Relaxed structures: HfGeO4

One point defect at a time was put into HfGeO4: O vacancy; Hf-on-Ge antisite. The perfect cell has 24 atoms. Its lattice was held, and the atoms relaxed.

A neutral O vacancy in HfGeO4 (I41/a), 24-atom cell, relaxed in PBE (VASP):
23
Lattice="-2.4442 2.4442 5.2962 2.4442 -2.4442 5.2962 4.8885 4.8885 0" pbc="T T T"
O 1.327 1.585 1.774
O 3.571 3.293 1.789
Hf 2.586 4.99 2.634
Ge 0.163 2.681 2.844
O 4.063 1.042 3.483
O -0.807 1.136 3.5
O 5.738 3.728 3.528
O 1.622 1.1 4.436
O 3.235 3.738 4.381
Hf 0.011 0.018 5.298
Ge 2.43 2.436 5.315
Hf 4.782 0.024 5.385
O -1.167 1.566 6.149
O 1.081 3.31 6.081
O 5.983 3.258 6.126
O 3.754 1.623 6.208
O 1.113 0.861 7.069
O 3.758 4.029 7.061
Hf -0.034 2.425 7.894
Ge 2.437 4.861 7.95
O 0.848 1.302 9.731
O 4.009 3.487 9.702
Ge 4.86 4.851 10.553
